Relaxed structures: MnSb4

Films of MnSb4 with (110) faces were cut to different thicknesses. Each has the bulk's composition, and bare surfaces. The in-plane lattice was held at the bulk's, and all atoms relaxed.

MnSb4 (C2/m), spin-polarized, relaxed in PBE (VASP):
{"group": "C2/m", "cell": {"a": 12.068, "b": 4.2, "c": 5.788, "beta": 109.67}, "sites": [["Mn", "2c", 0, 0, 0.5], ["Sb", "4i", 0.0572, 0.5, 0.272], ["Sb", "4i", 0.2147, 0, 0.8108]]}

The (110) surface of MnSb4 (C2/m), 3.9 Å film, spin-polarized, relaxed in PBE (VASP):
5
Lattice="5.787 -0.0011 0 -2.0277 6.0583 0 0 0 16.4912" pbc="T T F"
Sb 1.508 5.664 6.438
Sb 3.593 3.963 7.583
Mn 2.893 1.456 8.246
Sb 0.165 5.007 8.908
Sb 2.25 3.305 10.053

The (110) surface of MnSb4 (C2/m), 7.9 Å film, spin-polarized, relaxed in PBE (VASP):
10
Lattice="5.787 -0.0011 0 -2.0277 6.0583 0 0 0 20.4336" pbc="T T F"
Sb 1.608 5.673 6.577
Sb 3.695 3.745 7.017
Mn 3.026 1.517 8.368
Sb -0.238 5.149 8.764
Sb 1.239 2.864 9.849
Sb 4.547 1.503 10.584
Sb 3.996 5.276 11.67
Mn 2.76 2.85 12.066
Sb 2.091 0.622 13.417
Sb 2.15 4.752 13.856

The (110) surface of MnSb4 (C2/m), 11.8 Å film, spin-polarized, relaxed in PBE (VASP):
15
Lattice="5.787 -0.0011 0 -2.0277 6.0583 0 0 0 24.376" pbc="T T F"
Sb 1.758 5.597 6.565
Sb 3.868 3.766 7.092
Mn 3.102 1.45 8.302
Sb -0.082 5.135 8.907
Sb 1.395 2.791 9.95
Sb 4.562 1.578 10.549
Sb 3.87 5.181 11.345
Mn 2.893 2.912 12.188
Sb 1.916 0.643 13.031
Sb 1.224 4.245 13.827
Sb 4.391 3.033 14.426
Sb 0.081 0.69 15.469
Mn 2.683 4.374 16.074
Sb 1.918 2.058 17.284
Sb 4.028 0.226 17.811
